Relaxed structures: Li5VP2O9

One point defect at a time was put into Li5VP2O9: Li-on-P antisite; Li interstitial. The perfect cell has 34 atoms. Its lattice was held, and the atoms relaxed.

Li5VP2O9 (I4/mcm), spin-polarized, relaxed in PBE (Quantum ESPRESSO):
{"group": "I4/mcm", "cell": {"a": 9.307, "c": 7.887}, "sites": [["Li", "4b", 0, 0.5, 0.25], ["Li", "16j", 0, 0.225, 0.25], ["O", "4a", 0, 0, 0.25], ["O", "16k", 0.1263, 0.1812, 0.5], ["O", "16l", 0.1398, 0.3602, 0.1611], ["P", "8h", 0.207, 0.293, 0], ["V", "4c", 0, 0, 0]]}

A neutral Li-on-P antisite in Li5VP2O9 (I4/mcm), 34-atom cell, spin-polarized, relaxed in PBE (Quantum ESPRESSO):
{"group": "Fmm2", "cell": {"a": 7.887, "b": 13.162, "c": 13.162}, "sites": [["Li", "4a", 0, 0, 0.239], ["Li", "8d", 0.2401, 0, 0.9932], ["Li", "16e", 0.2042, 0.1365, 0.1268], ["Li", "16e", 0.2495, 0.1396, 0.8617], ["O", "8b", 0.25, 0.25, 0.2502], ["O", "8c", 0, 0.0977, 0.7256], ["O", "8c", 0, 0.1247, 0.2947], ["O", "8c", 0, 0.2155, 0.9109], ["O", "8c", 0, 0.225, 0.1021], ["O", "8d", 0.0967, 0, 0.1107], ["O", "8d", 0.1645, 0, 0.8572], ["O", "16e", 0.1617, 0.1408, 0.5016], ["P", "4a", 0, 0, 0.7924], ["P", "8c", 0, 0.207, 0.503], ["V", "8c", 0, 0.2467, 0.2564]]}

A neutral Li interstitial in Li5VP2O9 (I4/mcm), 34-atom cell, spin-polarized, relaxed in PBE (Quantum ESPRESSO):
{"group": "Fmm2", "cell": {"a": 7.887, "b": 13.162, "c": 13.162}, "sites": [["Li", "4a", 0, 0, 0.4098], ["Li", "8d", 0.2119, 0, 0.0022], ["Li", "16e", 0.2285, 0.146, 0.8627], ["Li", "16e", 0.2297, 0.1363, 0.644], ["O", "8b", 0.25, 0.25, 0.2506], ["O", "8c", 0, 0.0925, 0.2837], ["O", "8c", 0, 0.0957, 0.72], ["O", "8c", 0, 0.2242, 0.9048], ["O", "8c", 0, 0.2303, 0.0934], ["O", "8d", 0.1597, 0, 0.8589], ["O", "8d", 0.1603, 0, 0.1418], ["O", "16e", 0.1582, 0.1305, 0.4944], ["P", "4a", 0, 0, 0.2093], ["P", "4a", 0, 0, 0.7897], ["P", "8c", 0, 0.2019, 0.4976], ["V", "8c", 0, 0.2465, 0.2495]]}
